Relaxed structures: Na2Se

In Na2Se, one Se atom in 8 was replaced by P, S or As. All runs used one cell of 24 atoms, in which the atoms and the lattice relaxed.

Na2Se (Fm-3m), relaxed in HSE06 (VASP):
{"group": "Fm-3m", "cell": {"a": 6.788}, "sites": [["Na", "8c", 0.25, 0.25, 0.25], ["Se", "4a", 0, 0, 0]]}

Na2Se (Fm-3m), relaxed in BLYP (SIESTA):
{"group": "Fm-3m", "cell": {"a": 6.923}, "sites": [["Na", "8c", 0.25, 0.25, 0.25], ["Se", "4a", 0, 0, 0]]}

P substituting for Se in Na2Se (Fm-3m), 1 in 8, spin-polarized, relaxed in r2SCAN (VASP):
{"group": "Fm-3m", "cell": {"a": 13.542}, "sites": [["Na", "32f", 0.1249, 0.1249, 0.1249], ["Na", "32f", 0.125, 0.125, 0.375], ["P", "4a", 0, 0, 0], ["Se", "4b", 0, 0, 0.5], ["Se", "24d", 0, 0.25, 0.25]]}

P substituting for Se in Na2Se (Fm-3m), 1 in 8, spin-polarized, relaxed in PBEsol (VASP):
{"group": "Fm-3m", "cell": {"a": 13.522}, "sites": [["Na", "32f", 0.1248, 0.1248, 0.1248], ["Na", "32f", 0.125, 0.125, 0.375], ["P", "4a", 0, 0, 0], ["Se", "4b", 0, 0, 0.5], ["Se", "24d", 0, 0.25, 0.25]]}

P substituting for Se in Na2Se (Fm-3m), 1 in 8, spin-polarized, relaxed in BLYP (SIESTA):
{"group": "Fm-3m", "cell": {"a": 13.846}, "sites": [["Na", "32f", 0.1246, 0.1246, 0.1246], ["Na", "32f", 0.125, 0.125, 0.375], ["P", "4a", 0, 0, 0], ["Se", "4b", 0, 0, 0.5], ["Se", "24d", 0, 0.25, 0.25]]}

S substituting for Se in Na2Se (Fm-3m), 1 in 8, relaxed in r2SCAN (VASP):
{"group": "Fm-3m", "cell": {"a": 13.473}, "sites": [["Na", "32f", 0.1229, 0.1229, 0.1229], ["Na", "32f", 0.1253, 0.1253, 0.3747], ["S", "4a", 0, 0, 0], ["Se", "4b", 0, 0, 0.5], ["Se", "24d", 0, 0.25, 0.25]]}

S substituting for Se in Na2Se (Fm-3m), 1 in 8, relaxed in PBEsol (VASP):
{"group": "Fm-3m", "cell": {"a": 13.456}, "sites": [["Na", "32f", 0.1228, 0.1228, 0.1228], ["Na", "32f", 0.1254, 0.1254, 0.3746], ["S", "4a", 0, 0, 0], ["Se", "4b", 0, 0, 0.5], ["Se", "24d", 0, 0.25, 0.25]]}

S substituting for Se in Na2Se (Fm-3m), 1 in 8, relaxed in HSE06 (VASP):
{"group": "Fm-3m", "cell": {"a": 13.503}, "sites": [["Na", "32f", 0.1228, 0.1228, 0.1228], ["Na", "32f", 0.1254, 0.1254, 0.3746], ["S", "4a", 0, 0, 0], ["Se", "4b", 0, 0, 0.5], ["Se", "24d", 0, 0.25, 0.25]]}

S substituting for Se in Na2Se (Fm-3m), 1 in 8, relaxed in BLYP (SIESTA):
{"group": "Fm-3m", "cell": {"a": 13.78}, "sites": [["Na", "32f", 0.123, 0.123, 0.123], ["Na", "32f", 0.1253, 0.1253, 0.3747], ["S", "4a", 0, 0, 0], ["Se", "4b", 0, 0, 0.5], ["Se", "24d", 0, 0.25, 0.25]]}

As substituting for Se in Na2Se (Fm-3m), 1 in 8, spin-polarized, relaxed in r2SCAN (VASP):
{"group": "Fm-3m", "cell": {"a": 13.584}, "sites": [["As", "4a", 0, 0, 0], ["Na", "32f", 0.1248, 0.1248, 0.3752], ["Na", "32f", 0.1265, 0.1265, 0.1265], ["Se", "4b", 0, 0, 0.5], ["Se", "24d", 0, 0.25, 0.25]]}

As substituting for Se in Na2Se (Fm-3m), 1 in 8, spin-polarized, relaxed in PBEsol (VASP):
{"group": "Fm-3m", "cell": {"a": 13.567}, "sites": [["As", "4a", 0, 0, 0], ["Na", "32f", 0.1247, 0.1247, 0.3753], ["Na", "32f", 0.1262, 0.1262, 0.1262], ["Se", "4b", 0, 0, 0.5], ["Se", "24d", 0, 0.25, 0.25]]}

As substituting for Se in Na2Se (Fm-3m), 1 in 8, spin-polarized, relaxed in BLYP (SIESTA):
{"group": "Fm-3m", "cell": {"a": 13.898}, "sites": [["As", "4a", 0, 0, 0], ["Na", "32f", 0.1248, 0.1248, 0.3752], ["Na", "32f", 0.1257, 0.1257, 0.1257], ["Se", "4b", 0, 0, 0.5], ["Se", "24d", 0, 0.25, 0.25]]}
